Relaxed structures from a DFT study of K on In's site in InAs (F-43m)

They can include metastable forms and reference structures, such as a clean host or a free molecule. Learned potentials proposed many of the starting structures, and made any amorphous part.

A periodic cell (As27In26K, charge -2), relaxed in r2SCAN+rVV10:
54
Lattice="9.1235 0 -9.1235 0 9.1235 -9.1235 9.1235 9.1235 0" pbc="T T T"
K 17.632 17.288 -17.849
As 10.376 10.473 -16.964
As 13.536 13.519 -16.773
As 15.887 15.86 -15.879
In 12.094 9.279 -15.341
In 15.201 12.201 -15.19
In 12.218 15.216 -15.223
As 10.679 7.656 -13.731
As 13.692 10.621 -13.701
As 7.646 10.714 -13.729
As 10.666 13.694 -13.739
As 13.654 16.802 -13.668
As 16.794 13.579 -13.592
In 12.202 6.156 -12.178
In 9.146 9.168 -12.203
In 12.207 12.204 -12.207
In 15.242 15.241 -12.24
In 9.284 15.313 -12.194
In 9.133 2.966 -12.061
In 15.338 9.299 -12.095
As 10.683 4.601 -10.669
As 7.629 7.64 -10.677
As 13.754 7.658 -10.658
As 4.593 10.712 -10.682
As 10.672 10.689 -10.667
As 13.748 13.713 -10.701
As 7.668 13.783 -10.684
As 10.685 16.869 -10.639
As 16.941 10.569 -10.425
In 3.116 6.184 -9.264
In 6.191 3.087 -9.22
In 6.111 9.188 -9.156
In 9.158 6.121 -9.142
In 12.207 9.166 -9.137
In 9.151 12.235 -9.139
As 13.736 10.73 -7.661
As 10.718 13.778 -7.676
As 7.625 4.628 -7.605
As 10.681 7.644 -7.612
As 4.581 7.678 -7.632
As 7.636 10.704 -7.621
In 9.221 3.034 -6.197
In 6.075 0.065 -6.088
In 3.086 3.121 -6.123
In 6.126 6.194 -6.097
In 9.17 9.192 -6.087
In 0.049 6.005 -6.004
As 4.605 4.638 -4.589
As 10.697 10.722 -4.582
As 7.652 7.681 -4.548
In 6.136 3.121 -3.063
In 3.055 0.037 -3.047
In 2.891 2.899 -0.009
In 5.94 5.941 -0.008

A periodic cell (As27In26K), relaxed in r2SCAN+rVV10:
54
Lattice="9.1235 0 -9.1235 0 9.1235 -9.1235 9.1235 9.1235 0" pbc="T T T"
As 10.359 10.417 -17.056
As 13.665 13.629 -16.737
As 16.392 16.885 -16.384
In 12.015 9.281 -15.322
In 12.071 15.058 -15.256
In 15.169 12.146 -15.173
In 8.973 6.215 -15.114
As 10.595 13.4 -13.844
As 10.616 7.692 -13.684
As 13.693 10.553 -13.701
As 16.728 13.626 -13.663
As 7.491 10.701 -13.579
As 13.337 16.439 -13.338
In 12.182 12.089 -12.189
In 12.143 6.207 -12.141
In 9.075 9.154 -12.139
In 15.252 15.058 -12.067
In 9.024 3.022 -12.013
In 15.316 9.28 -12.022
As 11.517 16.42 -11.518
As 10.649 4.601 -10.655
As 7.583 7.585 -10.628
As 13.685 7.69 -10.616
As 10.609 10.667 -10.616
As 13.84 13.391 -10.601
As 7.73 13.988 -10.587
As 4.697 10.887 -10.536
As 17.054 10.408 -10.37
K 9.396 16.861 -9.37
In 3.37 6.029 -9.25
In 9.106 6.051 -9.107
In 6.123 9.163 -9.121
In 12.136 9.154 -9.083
In 9.149 12.276 -9.138
In 6.258 2.799 -9.032
In 12.009 3.025 -9.025
In 15.128 6.22 -8.974
As 10.592 13.993 -7.726
As 7.562 4.563 -7.57
As 10.627 7.585 -7.588
As 4.558 7.698 -7.613
As 7.634 10.732 -7.622
As 13.57 10.704 -7.498
In 9.029 2.809 -6.255
In 2.974 3.331 -6.168
In 6.081 6.178 -6.076
In 9.137 9.16 -6.11
In 5.738 0.082 -5.745
As 10.549 10.883 -4.686
As 7.62 7.694 -4.555
As 4.548 4.692 -4.542
In 9.253 6.031 -3.355
In 3.078 0.62 -3.061
In 6.176 3.328 -2.969

A periodic cell (As27In26K, charge -1, atomic moments summing to 0.6 μB), relaxed in r2SCAN+rVV10:
54
Lattice="9.1235 0 -9.1235 0 9.1235 -9.1235 9.1235 9.1235 0" pbc="T T T"
As 10.32 10.419 -16.991
As 13.507 13.461 -16.753
As 15.933 16.135 -15.94
In 12.058 9.275 -15.34
In 15.185 12.155 -15.179
In 12.165 15.162 -15.236
In 9.086 5.988 -14.983
As 13.821 16.684 -13.829
As 10.646 7.666 -13.702
As 13.677 10.583 -13.684
As 10.647 13.645 -13.731
As 7.665 10.779 -13.65
As 16.76 13.487 -13.529
In 6.121 6.051 -12.172
In 12.175 6.158 -12.165
In 9.122 9.158 -12.161
In 12.196 12.17 -12.196
In 15.337 9.286 -12.059
As 10.877 16.845 -10.857
As 10.668 4.583 -10.66
As 7.613 7.616 -10.656
As 4.621 10.717 -10.698
As 13.724 13.662 -10.662
As 13.713 7.664 -10.638
As 10.642 10.698 -10.639
As 7.66 13.863 -10.608
As 16.97 10.47 -10.339
In 6.209 3.051 -9.21
In 3.123 6.19 -9.247
In 6.102 9.177 -9.152
In 14.961 5.955 -9.077
In 9.141 6.094 -9.128
In 12.169 9.16 -9.118
In 9.127 12.241 -9.118
K 8.759 16.982 -8.874
As 13.648 10.798 -7.674
As 10.617 13.872 -7.662
As 7.604 4.616 -7.594
As 10.665 7.621 -7.606
As 4.568 7.685 -7.621
As 7.627 10.689 -7.614
In 9.208 3.016 -6.22
In 6.115 0.298 -6.128
In 3.025 3.217 -6.129
In 6.117 6.205 -6.09
In 9.17 9.18 -6.085
As 4.588 4.667 -4.579
As 10.714 10.724 -4.608
As 7.642 7.689 -4.544
In 3.236 0.076 -3.224
In 9.268 6.181 -3.106
In 6.136 3.207 -3.02
In 0.032 2.881 -2.874
In 2.858 2.85 -0.032

A periodic cell (As64In63K), relaxed in r2SCAN+rVV10:
128
Lattice="-12.1647 0 12.1647 0 12.1647 12.1647 -12.1647 12.1647 0" pbc="T T T"
In -5.966 5.886 0.081
In -12.161 15.028 2.927
In -3.044 6.044 3.047
In -9.158 6.239 2.971
In -6.118 3.033 3.094
As -10.666 10.67 4.543
As -4.595 4.568 4.596
As -7.612 7.66 4.561
As -13.75 13.685 4.599
In -9.155 3.2 6.035
In -12.243 18.05 5.969
In -3.095 3.032 6.119
In -12.189 6.105 6.117
In -6.088 6.14 6.088
In -15.222 9.112 6.116
In -9.155 9.169 6.078
In -6.077 12.141 6.081
In -12.196 12.163 6.08
In -9.127 15.148 6.057
In -6.268 0.066 6.269
As -7.613 4.634 7.614
As -10.653 7.627 7.612
As -4.56 7.66 7.612
As -13.703 10.642 7.622
As -7.616 10.655 7.615
As -10.666 13.674 7.61
As -16.786 13.691 7.696
As -13.75 16.718 7.658
In -12.189 9.115 9.147
In -9.14 12.169 9.14
In -6.055 15.146 9.13
In -12.182 15.194 9.13
In -9.11 18.124 9.112
In -9.169 0.565 9.174
In -6.033 3.201 9.156
In -9.161 6.108 9.161
In -2.97 6.239 9.158
In -6.08 9.169 9.153
In -15.219 12.145 9.156
As -10.651 4.542 10.655
As -13.694 7.576 10.665
As -7.611 7.626 10.654
As -16.739 10.604 10.653
As -10.659 10.638 10.659
As -4.545 10.669 10.666
As -13.702 13.682 10.663
As -7.61 13.674 10.667
As -10.674 16.711 10.673
As -16.655 16.855 10.67
As -13.589 19.98 10.662
As -19.675 13.884 10.761
K -11.767 23.134 11.779
In -20.977 9.018 12.051
In -12.141 18.337 12.141
In -12.183 6.033 12.185
In -6.115 6.106 12.19
In -15.209 9.091 12.185
In -9.145 9.115 12.189
In -18.233 12.156 12.161
In -12.178 12.155 12.179
In -6.08 12.162 12.197
In -2.924 15.027 12.163
In -9.131 15.194 12.182
In -15.188 15.254 12.168
In -21.403 15.205 12.325
In -15.216 21.402 12.311
As -22.983 13.482 13.472
As -10.661 19.98 13.589
As -13.7 4.505 13.703
As -16.734 7.572 13.704
As -10.663 7.576 13.695
As -13.696 10.631 13.698
As -7.621 10.642 13.705
As -19.785 10.688 13.686
As -16.713 13.708 13.662
As -10.662 13.682 13.703
As -19.774 16.729 13.706
As -7.658 16.719 13.75
As -13.664 16.798 13.664
As -16.744 19.77 13.703
As -4.599 13.685 13.75
As -13.856 22.995 13.855
In -21.399 12.27 15.143
In -18.245 9.148 15.189
In -12.183 9.091 15.21
In -6.114 9.112 15.224
In -9.155 12.145 15.22
In -15.194 12.196 15.196
In -18.259 15.189 15.206
In -12.166 15.255 15.189
In -21.335 18.196 15.221
In -15.217 18.258 15.219
In -12.312 21.402 15.215
In -15.422 24.307 15.422
As -22.843 16.578 16.648
As -13.701 7.572 16.736
As -10.65 10.604 16.741
As -16.705 10.655 16.706
As -19.763 13.638 16.703
As -13.66 13.708 16.714
As -16.71 16.69 16.715
As -10.669 16.855 16.656
As -19.758 19.69 16.708
As -13.701 19.77 16.747
As -7.694 13.691 16.786
As -16.957 22.773 16.959
In -15.187 9.148 18.246
In -12.159 12.155 18.234
In -18.243 18.179 18.245
In -21.341 21.135 18.188
In -15.202 15.188 18.263
As -22.803 19.496 19.618
As -10.757 13.882 19.678
As -19.747 16.637 19.75
As -13.684 10.688 19.786
As -16.7 13.637 19.767
As -13.701 16.726 19.778
As -16.705 19.689 19.761
As -20.055 22.537 20.058
In -12.049 9.019 20.98
In -15.217 18.194 21.336
In -18.185 21.134 21.344
In -15.139 12.269 21.404
In -12.32 15.2 21.408
As -21.862 22.409 21.865
As -16.645 16.577 22.846
As -19.615 19.495 22.805
As -13.468 13.479 22.989

A periodic cell (As27In26K), relaxed in r2SCAN+rVV10:
54
Lattice="9.1235 0 -9.1235 0 9.1235 -9.1235 9.1235 9.1235 0" pbc="T T T"
As 10.335 10.377 -17.031
As 13.574 13.521 -16.738
As 16.106 16.474 -16.09
In 12.042 9.27 -15.331
In 15.179 12.136 -15.175
In 12.128 15.117 -15.241
In 9.029 6.077 -14.967
As 10.63 13.514 -13.8
As 10.641 7.68 -13.674
As 13.685 10.558 -13.691
As 7.621 10.775 -13.573
As 16.743 13.508 -13.563
As 13.662 16.591 -13.649
In 12.195 12.131 -12.196
In 6.13 5.989 -12.116
In 12.156 6.154 -12.148
In 9.109 9.145 -12.125
In 9.097 2.896 -11.986
In 15.327 9.269 -12.046
As 11.309 16.476 -11.29
As 10.657 4.558 -10.658
As 7.609 7.582 -10.637
As 13.681 7.678 -10.637
As 10.627 10.697 -10.623
As 4.685 10.799 -10.602
As 13.813 13.496 -10.63
As 7.694 13.955 -10.562
As 17.035 10.357 -10.341
In 3.295 6.076 -9.228
In 6.268 2.888 -9.144
In 11.993 2.91 -9.086
In 9.129 6.044 -9.121
In 6.131 9.149 -9.132
In 12.135 9.145 -9.105
In 9.136 12.259 -9.117
K 9.157 16.808 -9.113
In 14.992 6.089 -9.021
As 10.58 13.957 -7.681
As 7.591 4.56 -7.59
As 10.646 7.583 -7.605
As 4.578 7.682 -7.606
As 7.635 10.701 -7.615
As 13.588 10.774 -7.621
In 9.146 2.902 -6.246
In 2.981 3.285 -6.157
In 6.103 6.157 -6.089
In 9.155 9.147 -6.111
In 5.949 0.338 -5.94
As 10.631 10.79 -4.665
As 4.567 4.661 -4.558
As 7.618 7.681 -4.568
In 9.239 6.092 -3.262
In 3.184 0.387 -3.154
In 6.168 3.292 -2.963

A periodic cell (As64In63K), relaxed in r2SCAN+rVV10:
128
Lattice="-12.1647 0 12.1647 0 12.1647 12.1647 -12.1647 12.1647 0" pbc="T T T"
In -5.995 5.989 0.026
In -9.146 6.196 3.014
In -3.149 0.227 3.147
In -6.112 3.094 3.06
In -12.22 9.09 3.207
As -4.569 4.603 4.568
As -7.603 7.663 4.561
As -10.642 10.694 4.56
As -13.657 13.776 4.605
In -0.028 5.992 5.996
In -9.107 3.104 6.051
In -3.064 3.094 6.112
In -6.082 6.138 6.081
In -15.201 9.106 6.099
In -9.142 9.162 6.087
In -6.082 12.149 6.082
In -12.192 12.167 6.093
In -12.143 6.002 6.164
As -7.597 4.607 7.599
As -10.645 7.61 7.607
As -4.561 7.663 7.603
As -13.696 10.643 7.615
As -7.624 10.667 7.62
As -16.744 13.691 7.596
As -10.664 13.705 7.604
As -13.708 16.771 7.637
In -9.038 0.265 9.04
In -6.05 3.107 9.11
In -9.143 6.089 9.141
In -3.014 6.198 9.147
In -18.231 9.1 9.133
In -12.17 9.118 9.133
In -6.09 9.163 9.138
In -15.212 12.184 9.12
In -9.141 12.201 9.136
In -12.174 15.232 9.127
As -10.644 4.536 10.645
As -13.681 7.591 10.65
As -7.607 7.611 10.643
As -16.716 10.641 10.636
As -10.646 10.649 10.644
As -4.563 10.695 10.639
As -13.685 13.698 10.645
As -16.688 16.782 10.63
As -7.608 13.706 10.661
As -19.72 13.791 10.688
As -10.658 16.759 10.655
As -13.647 19.915 10.675
In -6.165 6.006 12.144
In -21.105 9.082 12.111
In -18.236 12.168 12.141
K -12.13 23.042 12.143
In -12.166 6.046 12.166
In -15.196 9.117 12.161
In -9.135 9.119 12.168
In -3.208 9.097 12.219
In -12.165 12.167 12.164
In -6.097 12.168 12.187
In -15.198 15.235 12.157
In -9.131 15.232 12.171
In -12.164 18.311 12.161
In -21.408 15.135 12.255
As -23.017 13.482 13.476
As -10.675 19.909 13.648
As -13.686 4.533 13.686
As -16.723 7.607 13.685
As -10.65 7.592 13.68
As -13.685 10.649 13.684
As -7.615 10.642 13.694
As -19.769 10.696 13.691
As -16.723 13.708 13.666
As -10.645 13.697 13.684
As -4.607 13.774 13.654
As -19.821 16.674 13.694
As -13.672 16.763 13.673
As -7.638 16.77 13.705
As -16.825 19.658 13.697
As -14.169 22.541 14.171
In -21.383 12.286 15.115
In -24.251 15.123 15.088
In -15.189 6.085 15.188
In -9.128 6.079 15.208
In -12.163 9.118 15.194
In -6.098 9.108 15.199
In -18.24 9.161 15.188
In -15.191 12.204 15.19
In -9.119 12.184 15.211
In -18.268 15.185 15.21
In -12.155 15.236 15.198
In -15.219 18.228 15.22
As -13.686 7.608 16.722
As -10.635 10.64 16.715
As -16.707 10.668 16.706
As -19.777 13.644 16.716
As -13.665 13.709 16.722
As -7.594 13.69 16.743
As -22.807 16.663 16.669
As -16.729 16.69 16.73
As -10.626 16.779 16.69
As -19.758 19.752 16.735
As -16.734 22.785 16.735
As -13.697 19.656 16.828
In -9.133 9.101 18.231
In -15.19 9.161 18.239
In -12.142 12.166 18.233
In -21.284 15.184 18.225
In -18.248 18.21 18.247
In -15.211 15.185 18.268
In -18.263 24.31 18.263
As -10.685 13.787 19.719
As -22.798 19.641 19.658
As -13.691 10.696 19.768
As -16.714 13.643 19.779
As -19.763 16.687 19.764
As -13.689 16.669 19.822
As -16.734 19.749 19.76
As -19.796 22.778 19.798
In -12.108 9.085 21.102
In -18.225 15.182 21.283
In -21.274 18.223 21.274
In -15.206 18.238 21.292
In -15.112 12.285 21.385
In -12.252 15.13 21.409
As -22.266 22.495 22.269
As -16.666 16.658 22.808
As -19.657 19.641 22.799
As -13.469 13.476 23.021
In -15.084 15.117 24.252

A periodic cell (As27In26K), relaxed in r2SCAN+rVV10:
54
Lattice="9.1235 0 -9.1235 0 9.1235 -9.1235 9.1235 9.1235 0" pbc="T T T"
In 12.037 12.088 -18.155
In 15.275 15.308 -18.141
As 10.395 10.41 -16.994
As 16.955 16.916 -16.948
As 13.695 13.654 -16.814
In 12.025 9.269 -15.275
In 9.012 6.22 -15.231
In 15.198 12.195 -15.232
As 10.604 13.528 -13.979
As 13.81 16.762 -13.976
As 13.696 10.62 -13.753
As 10.65 7.628 -13.699
As 7.557 10.668 -13.701
As 16.755 13.689 -13.735
In 12.08 12.092 -12.347
In 15.27 15.311 -12.345
In 3.38 8.978 -12.187
In 9.112 9.146 -12.213
In 9.28 14.91 -12.233
In 12.152 6.17 -12.092
In 6.109 12.17 -12.066
In 8.986 3.135 -11.998
In 15.184 9.318 -12.013
As 13.357 14.009 -11.003
As 11.568 15.798 -10.912
As 7.6 7.611 -10.678
As 10.643 10.658 -10.676
As 10.65 4.61 -10.59
As 13.707 7.657 -10.586
As 7.655 13.696 -10.56
As 4.587 10.629 -10.539
As 16.454 10.981 -10.421
In 5.722 3.413 -9.08
In 9.093 6.115 -9.101
In 6.172 9.13 -9.081
In 12.158 9.176 -9.103
In 9.186 12.155 -9.087
In 3.108 6.083 -8.458
As 7.503 4.671 -7.561
As 10.62 7.649 -7.592
As 7.682 10.634 -7.524
As 13.569 10.774 -7.548
As 4.744 7.714 -7.351
As 10.591 13.567 -7.339
In 9.028 2.879 -6.317
In 15.348 9.207 -6.332
In 12.178 6.052 -6.192
In 9.187 9.132 -5.952
In 3.006 2.956 -5.762
In 6.215 6.147 -5.795
As 4.576 4.595 -4.415
As 7.755 7.671 -4.263
As 10.624 10.525 -4.216
K 9.4 8.778 -1.273

A periodic cell (As64In63K), relaxed in r2SCAN+rVV10:
128
Lattice="-12.1647 0 12.1647 0 12.1647 12.1647 -12.1647 12.1647 0" pbc="T T T"
In -6.293 6.29 0.063
In -9.218 9.214 0.61
In -6.128 3.103 3.034
In -3.101 6.116 3.04
In -9.162 6.042 3.205
In -6.044 9.152 3.198
As -10.674 10.663 4.536
As -13.714 13.705 4.513
As -4.605 4.598 4.574
As -7.625 7.621 4.641
In -0.093 5.975 5.886
In -3.055 3.047 6.05
In -12.198 12.188 6.039
In -12.202 6.109 6.124
In -6.096 6.093 6.144
In -9.181 9.176 6.104
In -6.122 12.197 6.12
In -9.169 2.971 6.24
In -2.984 9.169 6.241
As -10.664 7.619 7.627
As -13.71 10.665 7.577
As -7.628 10.659 7.629
As -16.746 13.702 7.572
As -10.677 13.703 7.576
As -13.712 16.739 7.573
As -7.622 4.564 7.661
As -4.57 7.619 7.665
In -20.987 12.043 9.028
In -12.055 20.981 9.017
In -15.236 6.114 9.125
In -12.202 9.15 9.113
In -15.222 12.185 9.094
In -9.16 12.196 9.115
In -18.257 15.188 9.147
In -12.198 15.213 9.093
In -6.118 15.225 9.124
In -15.197 18.249 9.15
In -9.165 6.087 9.166
In -6.094 9.161 9.169
As -13.712 7.626 10.646
As -16.753 10.651 10.604
As -10.673 10.664 10.636
As -13.709 13.699 10.633
As -7.633 13.705 10.646
As -10.659 16.743 10.601
As -10.668 4.554 10.675
As -7.627 7.62 10.654
As -4.558 10.668 10.676
As -19.794 13.687 10.694
As -16.713 16.704 10.655
As -13.691 19.79 10.691
In -6.091 6.078 12.133
In -15.229 9.159 12.145
In -9.165 15.223 12.144
In -12.205 6.085 12.168
In -9.155 9.145 12.163
In -18.242 12.165 12.158
In -12.189 12.181 12.157
In -6.094 12.196 12.172
In -15.203 15.196 12.203
In -12.163 18.24 12.153
In -21.407 15.149 12.274
In -15.162 21.395 12.275
As -23.004 13.488 13.482
As -13.498 22.974 13.502
As -19.772 16.706 13.641
As -16.72 19.759 13.64
As -13.755 4.602 13.693
As -10.676 7.617 13.675
As -16.791 7.69 13.693
As -13.715 10.668 13.685
As -7.625 10.664 13.677
As -16.726 13.668 13.713
As -10.672 13.707 13.683
As -4.612 13.752 13.693
As -13.667 16.72 13.706
As -7.703 16.794 13.692
As -19.679 10.77 13.893
As -10.779 19.68 13.897
In -12.173 2.933 15.041
In -2.943 12.168 15.041
In -9.137 6.062 15.144
In -6.072 9.124 15.148
In -12.194 9.135 15.194
In -9.14 12.186 15.194
In -21.418 12.341 15.207
In -18.272 15.207 15.198
In -15.216 18.257 15.189
In -12.354 21.395 15.225
In -15.202 12.172 15.26
In -12.176 15.195 15.256
As -22.854 16.655 16.579
As -19.761 19.749 16.644
As -16.66 22.841 16.581
As -13.761 7.665 16.722
As -10.681 10.675 16.709
As -19.785 13.707 16.739
As -7.668 13.753 16.719
As -16.72 16.711 16.698
As -13.724 19.761 16.748
As -13.674 13.671 16.801
As -16.673 10.676 16.856
As -10.68 16.66 16.859
In -5.98 12.246 18.048
In -9.123 9.112 18.126
In -21.344 15.229 18.199
In -18.252 18.245 18.182
In -15.236 21.329 18.204
In -12.149 12.145 18.337
In -15.226 15.22 18.27
As -22.817 19.614 19.493
As -19.629 22.81 19.495
As -19.761 16.703 19.693
As -16.718 19.756 19.699
As -16.743 13.701 19.791
As -13.711 16.737 19.795
As -13.59 10.666 19.982
As -10.664 13.581 19.986
In -21.352 18.182 21.124
In -18.197 21.347 21.129
In -15.208 12.311 21.423
In -12.307 15.206 21.415
As -21.852 21.836 22.439
As -20.057 20.043 22.508
As -16.965 16.957 22.79
As -13.834 13.844 23.025
K -11.777 11.723 23.18
In -15.424 15.418 24.31

A periodic cell (As27In26K, charge -1, net moment 1 μB), relaxed in HSE06:
54
Lattice="9.1235 0 -9.1235 0 9.1235 -9.1235 9.1235 9.1235 0" pbc="T T T"
As 10.392 10.451 -16.932
As 13.548 13.501 -16.752
As 15.988 16.184 -15.99
In 12.077 9.259 -15.316
In 15.186 12.145 -15.185
In 12.179 15.173 -15.239
In 9.093 5.995 -15.002
As 13.809 16.701 -13.813
As 10.647 7.659 -13.695
As 13.677 10.593 -13.683
As 10.654 13.653 -13.739
As 7.661 10.781 -13.649
As 16.754 13.515 -13.563
In 12.162 6.138 -12.155
In 9.121 9.158 -12.161
In 12.194 12.178 -12.193
In 15.245 15.179 -12.182
In 15.312 9.267 -12.078
As 10.865 16.8 -10.851
As 10.66 4.561 -10.656
As 7.612 7.613 -10.658
As 4.605 10.71 -10.689
As 13.735 13.664 -10.661
As 13.701 7.659 -10.641
As 10.641 10.7 -10.638
As 7.657 13.85 -10.616
As 16.917 10.487 -10.405
In 6.2 3.038 -9.217
In 3.123 6.171 -9.245
In 6.096 9.169 -9.155
In 14.992 5.976 -9.088
In 9.14 6.085 -9.133
In 12.167 9.159 -9.117
In 2.886 11.999 -9.125
In 9.123 12.241 -9.114
K 8.791 17.112 -8.87
As 13.651 10.79 -7.665
As 10.623 13.854 -7.654
As 7.607 4.598 -7.601
As 10.662 7.615 -7.608
As 4.563 7.675 -7.621
As 7.623 10.678 -7.613
In 9.217 3.016 -6.207
In 6.095 0.29 -6.099
In 3.021 3.196 -6.118
In 6.118 6.186 -6.101
In 9.165 9.17 -6.084
As 4.583 4.662 -4.576
As 10.701 10.712 -4.598
As 7.634 7.677 -4.547
In 3.204 0.06 -3.194
In 9.261 6.165 -3.113
In 6.123 3.191 -3.014
In 9.127 12.017 -2.899

A periodic cell (As27In26K, charge -2), relaxed in DD-RSH-CAM:
54
Lattice="9.1235 0 -9.1235 0 9.1235 -9.1235 9.1235 9.1235 0" pbc="T T T"
K 17.625 17.323 -17.832
As 10.383 10.46 -16.96
As 13.545 13.533 -16.778
As 15.897 15.864 -15.889
In 12.091 9.284 -15.338
In 15.203 12.211 -15.194
In 12.23 15.218 -15.216
As 10.683 7.656 -13.736
As 13.697 10.623 -13.708
As 7.643 10.716 -13.729
As 10.66 13.686 -13.746
As 13.668 16.827 -13.681
As 16.802 13.584 -13.6
In 15.236 15.237 -12.255
In 12.199 6.154 -12.177
In 9.142 9.163 -12.207
In 12.209 12.202 -12.209
In 9.293 15.316 -12.189
In 9.124 2.962 -12.054
In 15.332 9.304 -12.093
As 10.683 4.596 -10.666
As 7.62 7.635 -10.682
As 13.755 7.658 -10.663
As 4.582 10.71 -10.679
As 10.672 10.685 -10.667
As 13.754 13.707 -10.691
As 7.675 13.789 -10.687
As 10.655 16.878 -10.613
As 16.939 10.554 -10.432
In 3.106 6.189 -9.272
In 6.198 3.069 -9.226
In 6.104 9.182 -9.157
In 12.01 2.899 -9.118
In 9.155 6.119 -9.143
In 12.213 9.165 -9.134
In 9.152 12.234 -9.139
As 13.739 10.732 -7.655
As 10.719 13.784 -7.68
As 7.624 4.618 -7.607
As 10.688 7.638 -7.611
As 4.567 7.677 -7.629
As 7.632 10.7 -7.617
In 9.226 3.02 -6.206
In 6.099 0.062 -6.109
In 3.078 3.119 -6.123
In 6.133 6.199 -6.1
In 9.173 9.186 -6.085
In 0.047 6.01 -6.011
As 4.607 4.64 -4.592
As 10.694 10.718 -4.57
As 7.652 7.685 -4.534
In 6.136 3.119 -3.058
In 3.04 0.025 -3.032
In 5.952 5.952 -0.01

A periodic cell (As27In26K, charge -1, net moment 1 μB), relaxed in DD-RSH-CAM:
54
Lattice="9.1235 0 -9.1235 0 9.1235 -9.1235 9.1235 9.1235 0" pbc="T T T"
As 10.329 10.408 -16.988
As 13.523 13.474 -16.753
As 15.949 16.142 -15.955
In 12.055 9.283 -15.339
In 15.181 12.148 -15.177
In 12.172 15.164 -15.235
In 9.09 5.994 -14.988
As 13.821 16.695 -13.828
As 10.655 7.668 -13.705
As 13.675 10.576 -13.682
As 7.665 10.788 -13.651
As 10.644 13.644 -13.736
As 16.759 13.497 -13.545
In 12.17 6.153 -12.159
In 9.122 9.157 -12.166
In 12.198 12.171 -12.198
In 15.244 15.175 -12.178
In 15.336 9.292 -12.057
As 10.862 16.846 -10.844
As 10.666 4.569 -10.658
As 7.612 7.615 -10.658
As 4.611 10.718 -10.691
As 13.729 13.66 -10.658
As 13.716 7.668 -10.646
As 10.642 10.698 -10.64
As 7.663 13.869 -10.611
As 16.967 10.454 -10.345
In 3.122 6.19 -9.25
In 6.217 3.038 -9.222
In 6.098 9.174 -9.151
In 14.969 5.963 -9.083
In 9.139 6.087 -9.13
In 12.172 9.159 -9.119
In 9.127 12.243 -9.117
K 8.766 17.012 -8.868
As 13.652 10.802 -7.673
As 10.618 13.875 -7.662
As 7.604 4.603 -7.593
As 10.665 7.618 -7.606
As 4.557 7.688 -7.616
As 7.625 10.686 -7.612
In 9.221 3.004 -6.226
In 6.117 0.297 -6.127
In 3.019 3.213 -6.128
In 6.12 6.204 -6.096
In 9.168 9.176 -6.082
As 4.588 4.669 -4.58
As 10.705 10.725 -4.6
As 7.635 7.691 -4.536
In 3.224 0.072 -3.214
In 9.271 6.181 -3.108
In 6.133 3.205 -3.013
In 0.012 2.877 -2.874
In 2.859 2.85 -0.012

A periodic cell (As27In26K), relaxed in HSE06:
54
Lattice="9.1235 0 -9.1235 0 9.1235 -9.1235 9.1235 9.1235 0" pbc="T T T"
As 10.377 10.423 -17.027
As 13.66 13.628 -16.739
As 16.4 16.876 -16.394
In 12.025 9.278 -15.316
In 12.071 15.059 -15.253
In 15.173 12.15 -15.175
In 8.971 6.214 -15.114
As 10.597 13.415 -13.829
As 10.618 7.69 -13.689
As 13.697 10.555 -13.703
As 16.734 13.626 -13.659
As 7.5 10.698 -13.585
As 13.336 16.438 -13.336
In 12.184 12.086 -12.19
In 12.137 6.205 -12.135
In 9.078 9.15 -12.14
In 15.25 15.059 -12.068
In 9.019 3.018 -12.013
In 15.313 9.275 -12.03
As 11.523 16.413 -11.524
As 10.647 4.593 -10.65
As 7.581 7.586 -10.628
As 13.69 7.689 -10.617
As 10.611 10.667 -10.616
As 13.825 13.409 -10.602
As 7.718 13.982 -10.588
As 4.692 10.887 -10.541
As 17.027 10.417 -10.387
K 9.394 16.896 -9.375
In 3.359 6.034 -9.241
In 9.106 6.051 -9.107
In 6.117 9.163 -9.122
In 12.138 9.15 -9.083
In 9.149 12.282 -9.139
In 6.249 2.808 -9.048
In 12.011 3.019 -9.018
In 15.125 6.216 -8.972
As 10.594 13.987 -7.714
As 7.569 4.553 -7.575
As 10.627 7.585 -7.586
As 4.56 7.694 -7.608
As 7.635 10.732 -7.624
As 13.578 10.701 -7.506
In 9.043 2.817 -6.247
In 2.983 3.32 -6.165
In 6.09 6.168 -6.084
In 9.137 9.162 -6.106
In 5.759 0.081 -5.766
As 10.553 10.885 -4.68
As 7.616 7.691 -4.558
As 4.547 4.701 -4.543
In 9.245 6.035 -3.348
In 3.058 0.613 -3.043
In 6.172 3.318 -2.978

A periodic cell (As27In26K, charge -2), relaxed in HSE06:
54
Lattice="9.1235 0 -9.1235 0 9.1235 -9.1235 9.1235 9.1235 0" pbc="T T T"
K 17.642 17.343 -17.846
As 10.41 10.482 -16.936
As 13.552 13.541 -16.775
As 15.908 15.878 -15.9
In 12.1 9.273 -15.327
In 15.204 12.209 -15.195
In 12.226 15.218 -15.215
As 10.678 7.649 -13.731
As 13.696 10.629 -13.707
As 7.638 10.712 -13.727
As 10.661 13.686 -13.744
As 13.668 16.818 -13.679
As 16.796 13.589 -13.604
In 12.197 6.15 -12.177
In 9.142 9.163 -12.206
In 12.208 12.203 -12.207
In 15.235 15.236 -12.248
In 9.285 15.308 -12.192
In 9.123 2.971 -12.064
In 15.322 9.293 -12.101
As 10.68 4.595 -10.665
As 7.621 7.636 -10.682
As 13.748 7.652 -10.659
As 4.581 10.707 -10.68
As 10.671 10.684 -10.667
As 13.751 13.707 -10.69
As 7.669 13.781 -10.685
As 10.669 16.857 -10.63
As 16.916 10.572 -10.456
In 3.107 6.183 -9.266
In 6.19 3.074 -9.221
In 6.105 9.182 -9.158
In 12.022 2.911 -9.118
In 9.155 6.12 -9.144
In 12.212 9.166 -9.133
In 9.152 12.232 -9.139
As 10.717 13.777 -7.674
As 7.623 4.62 -7.609
As 10.688 7.638 -7.612
As 4.572 7.674 -7.631
As 7.633 10.698 -7.618
As 13.737 10.729 -7.65
In 9.218 3.027 -6.197
In 6.091 0.059 -6.1
In 3.079 3.116 -6.12
In 6.133 6.198 -6.1
In 9.174 9.187 -6.086
In 0.044 6.009 -6.012
As 4.607 4.64 -4.592
As 10.694 10.716 -4.569
As 7.654 7.683 -4.54
In 6.132 3.116 -3.06
In 3.045 0.021 -3.037
In 5.955 5.955 -0.008
